Relaxed structures: TaW4Si10

The amount of Re in TaW4Si10 was varied, by putting it in place of one W atom (site 1 of 2) in cells of 30 and 15 atoms. In each cell the atoms and the lattice relaxed.

Re substituting for W (site 1 of 2) in TaW4Si10 (I4/mmm), 12.5% Re, relaxed in r2SCAN:
30
Lattice="-3.2192 3.2192 0 -3.2191 -3.2191 0 1.6095 1.6095 19.6393" pbc="T T T"
Ta -3.219 0 0.006
Ta 0 0 0.006
Si -1.61 -1.61 1.343
Si -1.61 1.61 1.343
Si -3.219 0 2.672
Si 0 0 2.671
W -1.61 -1.61 4.015
W -1.61 1.61 4.015
Si 0 0 5.25
Si -3.219 0 5.257
Si -1.61 -1.61 6.577
Si -1.61 1.61 6.577
W -3.219 0 7.877
Re 0 0 7.879
Si -1.61 -1.61 9.163
Si -1.61 1.61 9.163
Si -3.219 0 10.485
Si 0 0 10.492
W -1.61 -1.61 11.739
W -1.61 1.61 11.739
Si -3.219 0 13.057
Si 0 0 13.058
Si -1.61 -1.61 14.382
Si -1.61 1.61 14.382
W -3.219 0 15.641
W 0 0 15.641
Si -1.61 -1.61 16.966
Si -1.61 1.61 16.966
Si -3.219 0 18.295
Si 0 0 18.295

Re substituting for W (site 1 of 2) in TaW4Si10 (I4/mmm), 12.5% Re, relaxed in PBEsol:
30
Lattice="-3.2096 3.2096 0 -3.2095 -3.2095 0 1.6047 1.6047 19.6659" pbc="T T T"
Ta -3.21 0 0.006
Ta 0 0 0.005
Si -1.605 -1.605 1.345
Si -1.605 1.605 1.345
Si -3.21 0 2.671
Si 0 0 2.671
W -1.605 -1.605 4.017
W -1.605 1.605 4.017
Si -3.21 0 5.267
Si 0 0 5.26
Si -1.605 -1.605 6.584
Si -1.605 1.605 6.584
W -3.21 0 7.887
Re 0 0 7.889
Si -1.605 -1.605 9.177
Si -1.605 1.605 9.177
Si -3.21 0 10.496
Si 0 0 10.504
W -1.605 -1.605 11.756
W -1.605 1.605 11.756
Si -3.21 0 13.076
Si 0 0 13.077
Si -1.605 -1.605 14.398
Si -1.605 1.605 14.398
W -3.21 0 15.665
W 0 0 15.665
Si -1.605 -1.605 16.994
Si -1.605 1.605 16.994
Si -3.21 0 18.319
Si 0 0 18.319

Re substituting for W (site 1 of 2) in TaW4Si10 (I4/mmm), 12.5% Re, relaxed in r2SCAN+SOC:
30
Lattice="-3.2188 3.2188 0 -3.2188 -3.2188 0 1.6094 1.6094 19.6308" pbc="T T T"
Ta -3.219 0 0.006
Ta 0 0 0.006
Si -1.609 -1.609 1.343
Si -1.609 1.609 1.343
Si -3.219 0 2.67
Si 0 0 2.669
W -1.609 -1.609 4.013
W -1.609 1.609 4.013
Si 0 0 5.248
Si -3.219 0 5.256
Si -1.609 -1.609 6.574
Si -1.609 1.609 6.574
W -3.219 0 7.874
Re 0 0 7.875
Si -1.609 -1.609 9.159
Si -1.609 1.609 9.159
Si -3.219 0 10.479
Si 0 0 10.487
W -1.609 -1.609 11.734
W -1.609 1.609 11.734
Si -3.219 0 13.051
Si 0 0 13.052
Si -1.609 -1.609 14.375
Si -1.609 1.609 14.375
W -3.219 0 15.635
W 0 0 15.635
Si -1.609 -1.609 16.96
Si -1.609 1.609 16.96
Si -3.219 0 18.287
Si 0 0 18.287

Re substituting for W (site 1 of 2) in TaW4Si10 (I4/mmm), 12.5% Re, relaxed in HSE06:
30
Lattice="-3.2135 3.2135 0 -3.2134 -3.2134 0 1.6067 1.6067 19.6334" pbc="T T T"
Ta -3.213 0 0.006
Ta 0 0 0.006
Si -1.607 -1.607 1.343
Si -1.607 1.607 1.342
Si -3.213 0 2.676
Si 0 0 2.675
W -1.607 -1.607 4.018
W -1.607 1.607 4.018
Si 0 0 5.247
Si -3.213 0 5.253
Si -1.607 -1.607 6.577
Si -1.607 1.607 6.577
W -3.213 0 7.876
Re 0 0 7.877
Si -1.607 -1.607 9.159
Si -1.607 1.607 9.159
Si -3.213 0 10.485
Si 0 0 10.491
W -1.607 -1.607 11.734
W -1.607 1.607 11.734
Si -3.213 0 13.051
Si 0 0 13.052
Si -1.607 -1.607 14.379
Si -1.607 1.607 14.379
W -3.213 0 15.633
W 0 0 15.633
Si -1.607 -1.607 16.956
Si -1.607 1.607 16.956
Si -3.213 0 18.289
Si 0 0 18.288

Re substituting for W (site 1 of 2) in TaW4Si10 (I4/mmm), 25% Re, relaxed in r2SCAN:
15
Lattice="0 -3.2182 0 -3.2182 0 0 1.6091 -1.6091 -19.5906" pbc="T T T"
Ta -1.609 -1.609 -19.579
Si 0 -3.218 -18.245
Si -1.609 -1.609 -16.933
W 0 -3.218 -15.563
Si -1.609 -1.609 -14.347
Si 0 -3.218 -13.032
Re -1.609 -1.609 -11.731
Si 0 -3.218 -10.452
Si -1.609 -1.609 -9.136
W 0 -3.218 -7.901
Si -1.609 -1.609 -6.565
Si 0 -3.218 -5.245
W -1.609 -1.609 -3.996
Si 0 -3.218 -2.658
Si -1.609 -1.609 -1.342

Re substituting for W (site 1 of 2) in TaW4Si10 (I4/mmm), 25% Re, relaxed in PBEsol:
15
Lattice="0 -3.2079 0 -3.2079 0 0 1.604 -1.604 -19.63" pbc="T T T"
Ta -1.604 -1.604 -19.619
Si 0 -3.208 -18.28
Si -1.604 -1.604 -16.971
W 0 -3.208 -15.599
Si -1.604 -1.604 -14.372
Si 0 -3.208 -13.06
Re -1.604 -1.604 -11.755
Si 0 -3.208 -10.471
Si -1.604 -1.604 -9.157
W 0 -3.208 -7.914
Si -1.604 -1.604 -6.576
Si 0 -3.208 -5.259
W -1.604 -1.604 -4
Si 0 -3.208 -2.66
Si -1.604 -1.604 -1.348

Re substituting for W (site 1 of 2) in TaW4Si10 (I4/mmm), 25% Re, relaxed in r2SCAN+SOC:
15
Lattice="0 -3.218 0 -3.218 0 0 1.609 -1.609 -19.583" pbc="T T T"
Ta -1.609 -1.609 -19.571
Si 0 -3.218 -18.238
Si -1.609 -1.609 -16.927
W 0 -3.218 -15.557
Si -1.609 -1.609 -14.341
Si 0 -3.218 -13.028
Re -1.609 -1.609 -11.726
Si 0 -3.218 -10.448
Si -1.609 -1.609 -9.133
W 0 -3.218 -7.898
Si -1.609 -1.609 -6.562
Si 0 -3.218 -5.244
W -1.609 -1.609 -3.994
Si 0 -3.218 -2.656
Si -1.609 -1.609 -1.341

Re substituting for W (site 1 of 2) in TaW4Si10 (I4/mmm), 25% Re, relaxed in HSE06:
15
Lattice="0 -3.2126 0 -3.2126 0 0 1.6063 -1.6063 -19.58" pbc="T T T"
Ta -1.606 -1.606 -19.568
Si 0 -3.213 -18.238
Si -1.606 -1.606 -16.925
W 0 -3.213 -15.549
Si -1.606 -1.606 -14.347
Si 0 -3.213 -13.029
Re -1.606 -1.606 -11.723
Si 0 -3.213 -10.445
Si -1.606 -1.606 -9.125
W 0 -3.213 -7.901
Si -1.606 -1.606 -6.559
Si 0 -3.213 -5.237
W -1.606 -1.606 -3.998
Si 0 -3.213 -2.658
Si -1.606 -1.606 -1.339

Re substituting for W (site 1 of 2) in TaW4Si10 (I4/mmm), 25% Re, relaxed in HISS:
15
Lattice="0 -3.1997 0 -3.1997 0 0 1.5998 -1.5998 -19.4837" pbc="T T T"
Ta -1.6 -1.6 -19.471
Si 0 -3.2 -18.148
Si -1.6 -1.6 -16.842
W 0 -3.2 -15.47
Si -1.6 -1.6 -14.278
Si 0 -3.2 -12.966
Re -1.6 -1.6 -11.664
Si 0 -3.2 -10.395
Si -1.6 -1.6 -9.079
W 0 -3.2 -7.864
Si -1.6 -1.6 -6.526
Si 0 -3.2 -5.211
W -1.6 -1.6 -3.979
Si 0 -3.2 -2.645
Si -1.6 -1.6 -1.333
